Monoclinic AlPS4 from first principles

The starting structure is a calculated one from the Open Quantum Materials Database.

HSE06+D3: hybrid DFT (VASP), gave the structure
r2SCAN+D3(BJ): meta-GGA DFT (our DFT code), relaxed for itself
PET-OMat-S+D3(BJ): machine-learned potential, relaxed for itself

Computing times, on virtual CPUs of a shared AMD EPYC server
Method | k-points | One run
HSE06+D3 (VASP) | 3×3×3 | not given
r2SCAN+D3(BJ) (our DFT code) | 5×5×5 | 61 s on 1 CPU
r2SCAN+D4 (VASP) | 5×5×5 | not given
PET-OMat-S+D3(BJ) | n/a | under 1 s on 1 CPU
One run is the wall time to compute the 12-atom cell from scratch, at fixed geometry with those k-points, plus any analysis of its bands, orbitals and charges, which differs between methods. Semilocal runs correct the energies, forces and stresses of HSE06+D3 (VASP) for a coarse k-mesh, and a single run's time leaves them out.

The formation energy's elemental references include orthorhombic P and the S8 molecule. HSE06+D3 (VASP): In tests on layered crystals, this functional mostly had a layer's own lattice within 1%, but put the layers 2 to 3% too far apart. The HSE06+D3 k-mesh is coarse, which can put its gap about 0.05 eV off.

The crystal is monoclinic (C2/m). Its primitive cell in extended XYZ format, in Å:
12
Lattice="5.4079 -3.6557 -0.012 5.4079 3.6557 -0.012 -0.1178 0 6.3289" pbc="T T T"
Al 5.408 -1.885 -0.012
Al 5.408 1.885 -0.012
P 2.081 0 5.335
P 8.617 0 0.97
S 1.417 0 0.91
S 9.28 0 5.395
S 4.154 0 5.146
S 6.544 0 1.159
S 6.757 -1.974 4.491
S 3.941 1.974 1.814
S 3.941 -1.974 1.814
S 6.757 1.974 4.491

At 0 K, rVV10 in our DFT code finds no imaginary vibration at the zone centre.

Property | Method and value
Band gap (eV) | HSE06+D3 gives 3.17, r2SCAN+D3(BJ) gives 2.32
Formation energy (eV/atom) | r2SCAN+D3(BJ) gives −0.762, PET-OMat-S+D3(BJ) gives −0.685
Volume per atom (Å³) | HSE06+D3 gives 20.85, r2SCAN+D3(BJ) gives 20.24, PET-OMat-S+D3(BJ) gives 19.84
Bulk modulus (GPa) | PET-OMat-S+D3(BJ) gives 34
Harmonic-mean electron mass (m_e) | r2SCAN+D3(BJ) gives 0.593
Harmonic-mean hole mass (m_e) | r2SCAN+D3(BJ) gives 1.19

In HSE06+D3 the gap is indirect. HLE16 in the program VASP disagrees on the harmonic-mean hole mass, giving 1.58 m_e.